Computed properties of Ba2NiPtGe6 (Amm2)

Ba2NiPtGe6 was modelled from BaNiSn3 (I4mm) by replacing Sn by Ge, then replacing 50% of the Ni by Pt in an ordered pattern.

How was it computed?
We optimised the atoms and lattice with plane-wave r2SCAN in VASP, keeping the symmetry. For comparison we relaxed it with PBEsol (VASP) and the machine-learned potential MACE-MPA-0.

Computing times, on virtual CPUs of a shared Intel Xeon server
Method | k-points | One run
r2SCAN (VASP) | 6×6×5 | not given
r2SCAN (GPAW) | 6×6×5 | 2.5 min on 8 CPUs
PBEsol (VASP) | 6×6×5 | not given
OFR2 (VASP) | 6×6×5 | not given
MACE-MPA-0 | n/a | under 1 s on 1 CPU
PBEsol+DMFT (w2dynamics) | 6×6×6 | not given
One run is the wall time to compute the 10-atom cell from scratch, at fixed geometry with those k-points, plus any analysis of its bands, orbitals and charges, which differs between methods. DMFT's k-points and times are for primitive cells, which can have fewer atoms, and one run covers its bands and all the iterations of its loop.

The properties listed below are for a state with no moment on Ni. The density of states is a broadened average over interpolated bands, and can be 20% or more from the value at the Fermi level itself.

Where are the atoms?
The crystal is orthorhombic, Amm2 (No. 38), with a = 6.404 Å, b = 6.429 Å, c = 10.174 Å. Its sites are Pt 2b (1/2, 0, 0.8444); Ni 2a (0, 0, 0.3433); Ge 2a (0, 0, 0.5879), 2b (1/2, 0, 0.0958), 8f (0.242, 0.244, 0.2433); Ba 2a (0, 0, 0.9921), 2b (1/2, 0, 0.4966).

What does the calculation predict?
Formation energy (eV/atom): r2SCAN gives −0.567, PBEsol gives −0.614, MACE-MPA-0 gives −0.546
Volume per atom (Å³): r2SCAN gives 20.94, PBEsol gives 20.38, MACE-MPA-0 gives 21.55
Bulk modulus (GPa): MACE-MPA-0 gives 69
Density of states within 0.4 eV of E_F (states/eV per atom): r2SCAN gives 0.35, PBEsol gives 0.35

It has no band gap in r2SCAN, and the states at the Fermi level are mainly Ge p and Ni d. Dynamical mean-field theory (PBEsol+DMFT in w2dynamics; U = 8.5 eV and J = 0.93 eV on Ni d) describes the paramagnet at 600 K. Such results depend on U and J. The paramagnet is a Fermi liquid. It has a mass enhancement of 1.0 and no large unscreened d moment.

What is known of its stability?
At 0 K, MACE-MPA-0 finds no imaginary vibration in a supercell of 80 atoms.